Crystal record: BaNi2Al2O7 (P-1)

The starting structure is that of CaAl4O7 (C2/c), with the Al on one of its sites replaced by Ni, and Ca replaced by Ba.

Method
VASP relaxed the atoms and the lattice in PBE+U, with PBE PAW potentials (O, Al, Ni_pv, Ba_sv_GW), a 520 eV cutoff, Gaussian smearing of 0.05 eV, U = 6.2 eV on Ni d and 3×3×4 k-points along the computed cell's own vectors. r2SCAN was run once at that geometry, with no U, from the same starting spins. The spins are collinear and spin–orbit coupling is left out, so no moment has an orbital part. An atom's moment is the part within a sphere round it, so the atoms' moments needn't add up to the cell's. In a test, such moments on V to Ni lay typically 0.2 to 0.4 μB from measured ordered moments. In a test, a search of spin orders like the one below ended with antiparallel spins for three in four known antiferromagnets, and with parallel ones for seven in eight ferromagnets.

Computing times, on virtual CPUs of a shared Intel Xeon server
Method | k-points | Work | Runs | Total CPU time
PBE+U (VASP) | 3×3×4 | 1 cell of 24 atoms, relaxed | 17 | 12 h
r2SCAN (VASP) | 3×3×4 | 1 cell of 24 atoms, fixed geometry | 1 | 91 min
A total includes any relaxation, mostly from another method's geometry, and further runs for band edges, spin states, other properties or references, whose cells and meshes can differ.

The relaxed crystal lies within 0.1 Å of the higher symmetry C2/c. In a test of crystals so near a higher symmetry, about one in twenty had stopped over 1 meV per atom short of its minimum. The PBE+U formation energy is against the pure elements, each relaxed by the same method but with no U on Ni. It includes the fitted corrections of Wang et al. (2021) that the Materials Project uses: −0.687 eV for each O and −2.541 eV for each Ni. In a test on known compounds, such values lay typically 0.05 eV per atom from measured enthalpies, and over 0.18 in one case of ten. It doesn't show whether the crystal is stable against other compounds.

Structure
The crystal is triclinic (P-1). Its 24-atom cell in extended XYZ format, in Å:
24
Lattice="6.7544 -4.6873 0.166 6.7591 4.694 0.1653 -1.4912 -0.0011 5.5071" pbc="T T T"
O 9.162 0.592 0.881
O 3.606 0.587 2.204
O 2.86 -0.586 4.957
O 8.416 -0.581 3.634
O 7.48 2.329 3.956
O 3.795 2.325 4.639
O 4.542 -2.324 1.883
O 8.227 -2.319 1.199
O 1.618 -0.288 0.274
O 11.15 -0.286 2.811
O 6.383 0.12 1.542
O 5.639 -0.115 4.296
O 0.872 0.291 3.028
O 10.404 0.293 5.564
Al 1.148 -0.774 4.422
Al 10.128 -0.772 4.169
Al 10.874 0.78 1.416
Al 1.895 0.777 1.669
Ni 7.279 0.636 4.527
Ni 3.997 0.634 4.065
Ni 4.743 -0.631 1.311
Ni 8.025 -0.628 1.773
Ba 5.631 -2.833 4.299
Ba 6.391 2.839 1.539

Spin moments in μB, in the same order of atoms:
PBE+U: −0.01 0.01 −0.01 0.01 0.20 −0.20 0.20 −0.20 −0.02 0.02 0.00 0.00 0.02 −0.02 0.00 0.00 0.00 0.00 2.07 −2.07 2.07 −2.07 0.00 0.00
r2SCAN: −0.01 0.01 −0.01 0.01 0.22 −0.22 0.22 −0.22 −0.02 0.02 0.00 0.00 0.02 −0.02 0.00 0.00 0.00 0.00 1.87 −1.87 1.87 −1.87 0.00 0.00

Results
Property | Method and value
Net spin moment of the 24-atom cell | PBE+U gives 0.00 μB, r2SCAN gives 0.00 μB
Formation energy | PBE+U gives −2.323 eV/atom
Volume | PBE+U gives 14.64 Å³ per atom

In PBE+U the state given has antiparallel spins that cancel, and a gap at the computed k-points. Its spins started with sizes of 3 μB on Ni. The crystal was first relaxed from a start with parallel spins, and two other patterns of signs were then tried at that geometry. The lower lay 69 meV per atom of Ni below the first state, so it was relaxed in its turn and is the one given. The first had parallel spins, with a net moment of 12.00 μB for this cell. An order that wasn't tried may lie lower. The relaxation kept the symmetry of the atoms and their starting spins. Any distortions of under 0.02 Å were then averaged out. The crystal started in the space group C2/c and ended in P-1. That change may belong to this one state at 0 K, and need not be seen in a sample.